NaKPdH2 (I4mm)

This crystal was derived from RbKPdH2 (I4mm) by replacing Rb by Na.

r2SCAN: meta-GGA DFT (VASP), gave the structure
HSE06: hybrid DFT (VASP), at the r2SCAN geometry
PBEsol: plane-wave DFT (Quantum ESPRESSO), relaxed for itself
PET-OMAD-S: machine-learned potential, relaxed for itself

Computing times, on virtual CPUs of a shared Intel Xeon server
Method | k-points | One run
r2SCAN (VASP) | 9×9×9 | not given
r2SCAN (GPAW) | 9×9×9 | 3.2 min on 8 CPUs
PBEsol (Quantum ESPRESSO) | 9×9×9 | not given
MGGAC (VASP) | 9×9×9 | not given
HSE06 (VASP) | 8×8×8 | not given
PET-OMAD-S | n/a | under 1 s on 1 CPU
One run is the wall time to compute the 5-atom cell from scratch, at fixed geometry with those k-points, plus any analysis of its bands, orbitals and charges, which differs between methods. HSE06 (VASP) takes its exact exchange from every second k-point along each axis.

Band gap (eV): r2SCAN gives 0.34, HSE06 gives 0.65, PBEsol gives 0.03
Formation energy (eV/atom): r2SCAN gives −0.284, PBEsol gives −0.223, PET-OMAD-S gives −0.226
Volume per atom (Å³): r2SCAN gives 18.10, PBEsol gives 17.56, PET-OMAD-S gives 17.93
Bulk modulus (GPa): PBEsol gives 19, PET-OMAD-S gives 19
Harmonic-mean electron mass (m_e): r2SCAN gives 0.242
Harmonic-mean hole mass (m_e): r2SCAN gives 0.53
Shear modulus (GPa): PBEsol gives 11, PET-OMAD-S gives 15

In r2SCAN the gap is indirect; the valence edge is mainly Pd d; the conduction edge is mainly Pd p and Na s.

At 0 K, r2SCAN finds no imaginary vibration at the zone centre.

The crystal is tetragonal (I4mm). Its primitive cell in JSON:
{"lattice_angstrom": [[-3.7937, 0.0, 0.0], [0.0, 3.7937, 0.0], [1.8968, -1.8968, -6.2874]], "species": ["H", "H", "K", "Na", "Pd"], "fractional": [[0.5063, 0.5063, 0.0127], [0.2382, 0.2382, 0.4763], [0.7164, 0.7164, 0.4328], [0.9765, 0.9765, 0.953], [0.3741, 0.3741, 0.7481]]}